Relaxed structures: Ag2CuSn

Hydrostatic pressure was applied to Ag2CuSn. The atoms and the lattice relaxed at each pressure.

Ag2CuSn (P3m1), unstable to distortion according to a learned potential, relaxed in r2SCAN (VASP):
{"group": "P3m1", "cell": {"a": 3.086, "c": 26.515}, "sites": [["Ag", "1a", 0, 0, 0.493], ["Ag", "1a", 0, 0, 0.8236], ["Ag", "1c", "2/3", "1/3", 0.0977], ["Ag", "1c", "2/3", "1/3", 0.2463], ["Ag", "1c", "2/3", "1/3", 0.5778], ["Ag", "1c", "2/3", "1/3", 0.9084], ["Cu", "1a", 0, 0, 0.1721], ["Cu", "1c", "2/3", "1/3", 0.4184], ["Cu", "1c", "2/3", "1/3", 0.7491], ["Sn", "1a", 0, 0, 0.0026], ["Sn", "1a", 0, 0, 0.34], ["Sn", "1a", 0, 0, 0.6709]]}

Ag2CuSn (P3m1), unstable to distortion according to a learned potential, relaxed in PBEsol (VASP):
{"group": "P3m1", "cell": {"a": 3.034, "c": 26.46}, "sites": [["Ag", "1a", 0, 0, 0.4936], ["Ag", "1a", 0, 0, 0.8244], ["Ag", "1c", "2/3", "1/3", 0.0967], ["Ag", "1c", "2/3", "1/3", 0.2464], ["Ag", "1c", "2/3", "1/3", 0.5781], ["Ag", "1c", "2/3", "1/3", 0.909], ["Cu", "1a", 0, 0, 0.1716], ["Cu", "1c", "2/3", "1/3", 0.4187], ["Cu", "1c", "2/3", "1/3", 0.7495], ["Sn", "1a", 0, 0, 0.0024], ["Sn", "1a", 0, 0, 0.3393], ["Sn", "1a", 0, 0, 0.6702]]}

Ag2CuSn (P3m1), unstable to distortion according to a learned potential, relaxed in LDA (SIESTA):
{"group": "P3m1", "cell": {"a": 2.969, "c": 26.635}, "sites": [["Ag", "1a", 0, 0, 0.4938], ["Ag", "1a", 0, 0, 0.8246], ["Ag", "1c", "2/3", "1/3", 0.097], ["Ag", "1c", "2/3", "1/3", 0.2456], ["Ag", "1c", "2/3", "1/3", 0.5776], ["Ag", "1c", "2/3", "1/3", 0.9086], ["Cu", "1a", 0, 0, 0.1714], ["Cu", "1c", "2/3", "1/3", 0.4194], ["Cu", "1c", "2/3", "1/3", 0.7503], ["Sn", "1a", 0, 0, 0.0022], ["Sn", "1a", 0, 0, 0.3393], ["Sn", "1a", 0, 0, 0.6703]]}

Ag2CuSn (P3m1), at 2 GPa, relaxed in r2SCAN (VASP):
{"group": "P3m1", "cell": {"a": 3.046, "c": 26.556}, "sites": [["Ag", "1a", 0, 0, 0.4931], ["Ag", "1a", 0, 0, 0.8238], ["Ag", "1c", "2/3", "1/3", 0.0974], ["Ag", "1c", "2/3", "1/3", 0.2464], ["Ag", "1c", "2/3", "1/3", 0.5779], ["Ag", "1c", "2/3", "1/3", 0.9087], ["Cu", "1a", 0, 0, 0.172], ["Cu", "1c", "2/3", "1/3", 0.4184], ["Cu", "1c", "2/3", "1/3", 0.7491], ["Sn", "1a", 0, 0, 0.0026], ["Sn", "1a", 0, 0, 0.3398], ["Sn", "1a", 0, 0, 0.6706]]}

Ag2CuSn (P3m1), at 2 GPa, relaxed in PBEsol (VASP):
{"group": "P3m1", "cell": {"a": 3.006, "c": 26.401}, "sites": [["Ag", "1a", 0, 0, 0.4937], ["Ag", "1a", 0, 0, 0.8247], ["Ag", "1c", "2/3", "1/3", 0.0963], ["Ag", "1c", "2/3", "1/3", 0.2464], ["Ag", "1c", "2/3", "1/3", 0.5783], ["Ag", "1c", "2/3", "1/3", 0.9093], ["Cu", "1a", 0, 0, 0.1714], ["Cu", "1c", "2/3", "1/3", 0.4186], ["Cu", "1c", "2/3", "1/3", 0.7496], ["Sn", "1a", 0, 0, 0.0024], ["Sn", "1a", 0, 0, 0.3391], ["Sn", "1a", 0, 0, 0.6702]]}

Ag2CuSn (P3m1), at 2 GPa, relaxed in LDA (SIESTA):
{"group": "P3m1", "cell": {"a": 2.947, "c": 26.559}, "sites": [["Ag", "1a", 0, 0, 0.4937], ["Ag", "1a", 0, 0, 0.8248], ["Ag", "1c", "2/3", "1/3", 0.0967], ["Ag", "1c", "2/3", "1/3", 0.2457], ["Ag", "1c", "2/3", "1/3", 0.5777], ["Ag", "1c", "2/3", "1/3", 0.9089], ["Cu", "1a", 0, 0, 0.1713], ["Cu", "1c", "2/3", "1/3", 0.4192], ["Cu", "1c", "2/3", "1/3", 0.7503], ["Sn", "1a", 0, 0, 0.0023], ["Sn", "1a", 0, 0, 0.3391], ["Sn", "1a", 0, 0, 0.6702]]}

Ag2CuSn (P3m1), at 4 GPa, relaxed in r2SCAN (VASP):
{"group": "P3m1", "cell": {"a": 3.023, "c": 26.423}, "sites": [["Ag", "1a", 0, 0, 0.4933], ["Ag", "1a", 0, 0, 0.8242], ["Ag", "1c", "2/3", "1/3", 0.0968], ["Ag", "1c", "2/3", "1/3", 0.2464], ["Ag", "1c", "2/3", "1/3", 0.5782], ["Ag", "1c", "2/3", "1/3", 0.9091], ["Cu", "1a", 0, 0, 0.1716], ["Cu", "1c", "2/3", "1/3", 0.4183], ["Cu", "1c", "2/3", "1/3", 0.7493], ["Sn", "1a", 0, 0, 0.0026], ["Sn", "1a", 0, 0, 0.3395], ["Sn", "1a", 0, 0, 0.6707]]}

Ag2CuSn (P3m1), at 4 GPa, relaxed in PBEsol (VASP):
{"group": "P3m1", "cell": {"a": 2.985, "c": 26.303}, "sites": [["Ag", "1a", 0, 0, 0.4937], ["Ag", "1a", 0, 0, 0.8248], ["Ag", "1c", "2/3", "1/3", 0.096], ["Ag", "1c", "2/3", "1/3", 0.2465], ["Ag", "1c", "2/3", "1/3", 0.5784], ["Ag", "1c", "2/3", "1/3", 0.9096], ["Cu", "1a", 0, 0, 0.1713], ["Cu", "1c", "2/3", "1/3", 0.4185], ["Cu", "1c", "2/3", "1/3", 0.7496], ["Sn", "1a", 0, 0, 0.0024], ["Sn", "1a", 0, 0, 0.3389], ["Sn", "1a", 0, 0, 0.6702]]}

Ag2CuSn (P3m1), at 4 GPa, relaxed in LDA (SIESTA):
{"group": "P3m1", "cell": {"a": 2.931, "c": 26.441}, "sites": [["Ag", "1a", 0, 0, 0.4937], ["Ag", "1a", 0, 0, 0.825], ["Ag", "1c", "2/3", "1/3", 0.0964], ["Ag", "1c", "2/3", "1/3", 0.2457], ["Ag", "1c", "2/3", "1/3", 0.578], ["Ag", "1c", "2/3", "1/3", 0.9092], ["Cu", "1a", 0, 0, 0.1711], ["Cu", "1c", "2/3", "1/3", 0.419], ["Cu", "1c", "2/3", "1/3", 0.7504], ["Sn", "1a", 0, 0, 0.0023], ["Sn", "1a", 0, 0, 0.3389], ["Sn", "1a", 0, 0, 0.6703]]}

Ag2CuSn (P3m1), at 6 GPa, relaxed in r2SCAN (VASP):
{"group": "P3m1", "cell": {"a": 3.002, "c": 26.318}, "sites": [["Ag", "1a", 0, 0, 0.4933], ["Ag", "1a", 0, 0, 0.8244], ["Ag", "1c", "2/3", "1/3", 0.0965], ["Ag", "1c", "2/3", "1/3", 0.2464], ["Ag", "1c", "2/3", "1/3", 0.5784], ["Ag", "1c", "2/3", "1/3", 0.9094], ["Cu", "1a", 0, 0, 0.1714], ["Cu", "1c", "2/3", "1/3", 0.4182], ["Cu", "1c", "2/3", "1/3", 0.7494], ["Sn", "1a", 0, 0, 0.0026], ["Sn", "1a", 0, 0, 0.3393], ["Sn", "1a", 0, 0, 0.6706]]}

Ag2CuSn (P3m1), at 6 GPa, relaxed in PBEsol (VASP):
{"group": "P3m1", "cell": {"a": 2.966, "c": 26.206}, "sites": [["Ag", "1a", 0, 0, 0.4937], ["Ag", "1a", 0, 0, 0.825], ["Ag", "1c", "2/3", "1/3", 0.0958], ["Ag", "1c", "2/3", "1/3", 0.2465], ["Ag", "1c", "2/3", "1/3", 0.5785], ["Ag", "1c", "2/3", "1/3", 0.9098], ["Cu", "1a", 0, 0, 0.1712], ["Cu", "1c", "2/3", "1/3", 0.4184], ["Cu", "1c", "2/3", "1/3", 0.7497], ["Sn", "1a", 0, 0, 0.0025], ["Sn", "1a", 0, 0, 0.3388], ["Sn", "1a", 0, 0, 0.6701]]}

Ag2CuSn (P3m1), at 6 GPa, relaxed in LDA (SIESTA):
{"group": "P3m1", "cell": {"a": 2.916, "c": 26.323}, "sites": [["Ag", "1a", 0, 0, 0.4938], ["Ag", "1a", 0, 0, 0.825], ["Ag", "1c", "2/3", "1/3", 0.0961], ["Ag", "1c", "2/3", "1/3", 0.2458], ["Ag", "1c", "2/3", "1/3", 0.5781], ["Ag", "1c", "2/3", "1/3", 0.9093], ["Cu", "1a", 0, 0, 0.171], ["Cu", "1c", "2/3", "1/3", 0.419], ["Cu", "1c", "2/3", "1/3", 0.7503], ["Sn", "1a", 0, 0, 0.0023], ["Sn", "1a", 0, 0, 0.3388], ["Sn", "1a", 0, 0, 0.6703]]}

Ag2CuSn (P3m1), at 8 GPa, relaxed in r2SCAN (VASP):
{"group": "P3m1", "cell": {"a": 2.983, "c": 26.225}, "sites": [["Ag", "1a", 0, 0, 0.4933], ["Ag", "1a", 0, 0, 0.8246], ["Ag", "1c", "2/3", "1/3", 0.0963], ["Ag", "1c", "2/3", "1/3", 0.2465], ["Ag", "1c", "2/3", "1/3", 0.5785], ["Ag", "1c", "2/3", "1/3", 0.9096], ["Cu", "1a", 0, 0, 0.1714], ["Cu", "1c", "2/3", "1/3", 0.4182], ["Cu", "1c", "2/3", "1/3", 0.7494], ["Sn", "1a", 0, 0, 0.0026], ["Sn", "1a", 0, 0, 0.3392], ["Sn", "1a", 0, 0, 0.6705]]}

Ag2CuSn (P3m1), at 8 GPa, relaxed in PBEsol (VASP):
{"group": "P3m1", "cell": {"a": 2.947, "c": 26.128}, "sites": [["Ag", "1a", 0, 0, 0.4937], ["Ag", "1a", 0, 0, 0.8251], ["Ag", "1c", "2/3", "1/3", 0.0956], ["Ag", "1c", "2/3", "1/3", 0.2466], ["Ag", "1c", "2/3", "1/3", 0.5786], ["Ag", "1c", "2/3", "1/3", 0.91], ["Cu", "1a", 0, 0, 0.1711], ["Cu", "1c", "2/3", "1/3", 0.4183], ["Cu", "1c", "2/3", "1/3", 0.7497], ["Sn", "1a", 0, 0, 0.0025], ["Sn", "1a", 0, 0, 0.3387], ["Sn", "1a", 0, 0, 0.6701]]}

Ag2CuSn (P3m1), at 8 GPa, relaxed in LDA (SIESTA):
{"group": "P3m1", "cell": {"a": 2.901, "c": 26.237}, "sites": [["Ag", "1a", 0, 0, 0.4938], ["Ag", "1a", 0, 0, 0.8251], ["Ag", "1c", "2/3", "1/3", 0.0961], ["Ag", "1c", "2/3", "1/3", 0.246], ["Ag", "1c", "2/3", "1/3", 0.5781], ["Ag", "1c", "2/3", "1/3", 0.9095], ["Cu", "1a", 0, 0, 0.1711], ["Cu", "1c", "2/3", "1/3", 0.4189], ["Cu", "1c", "2/3", "1/3", 0.7502], ["Sn", "1a", 0, 0, 0.0024], ["Sn", "1a", 0, 0, 0.3387], ["Sn", "1a", 0, 0, 0.6701]]}
